Computed properties of Eu2AgMg (Amm2)

Eu2AgMg was derived from Sr2AgZn (Amm2) by replacing Zn by Mg, then replacing Sr by Eu.

The geometry is from PBEsol (our DFT code, 420 eV cutoff) under symmetry constraints. Single-point runs followed with LDA+U (VASP; U = 6 eV on Eu f). Values from the machine-learned potential SevenNet-l3i5 follow a separate relaxation.

Computing times, on virtual CPUs of a shared AMD EPYC server
Method | k-points | One run
PBEsol (our DFT code) | 9×9×9 | 2.4 min on 1 CPU
LDA+U (VASP) | 9×9×9 | not given
r2SCAN (our DFT code) | 9×9×9 | 1.7 min on 2 CPUs
SevenNet-l3i5 | n/a | under 1 s on 1 CPU
One run is the wall time to compute the 4-atom cell from scratch, at fixed geometry with those k-points, plus any analysis of its bands, orbitals and charges, which differs between methods.

The cell's proportions changed by 25% as it relaxed. PBEsol: Without U the 4f levels lie too near the Fermi level. LDA+U: An open 4f shell can settle in one of several states. Bulk Eu2AgMg was computed with parallel spins. At its relaxed geometry under PBEsol, the lower of two antiparallel starts ends within 15 meV per magnetic atom, so the true order is left open.

data_Eu2AgMg
_symmetry_space_group_name_H-M 'Amm2'
_symmetry_Int_Tables_number 38
_cell_length_a 4.848
_cell_length_b 3.918
_cell_length_c 12.12
_cell_angle_alpha 90
_cell_angle_beta 90
_cell_angle_gamma 90
loop_
_atom_site_label
_atom_site_fract_x
_atom_site_fract_y
_atom_site_fract_z
Mg1 0.5 0 0.5797
Eu1 0 0 0.9861
Eu2 0.5 0 0.2976
Ag1 0 0 0.7069

At 0 K, PBEsol finds no imaginary vibration at the zone centre, though SevenNet-l3i5 finds a vibration that is very soft or unstable.

Property | Method and value
Formation energy (eV/atom) | PBEsol gives −0.145, SevenNet-l3i5 gives −0.192
Spin moment per atom (μB) | PBEsol gives 3.68, LDA+U gives 3.65
Volume per atom (Å³) | PBEsol gives 28.78, SevenNet-l3i5 gives 31.62
Bulk modulus (GPa) | PBEsol gives 26, SevenNet-l3i5 gives 27

It has no band gap in PBEsol. The hybrid HSEsol in our DFT code has no result, as it relaxes the crystal to another structure. The hybrid HSE06 in our DFT code has no result, as it relaxes the crystal to another structure.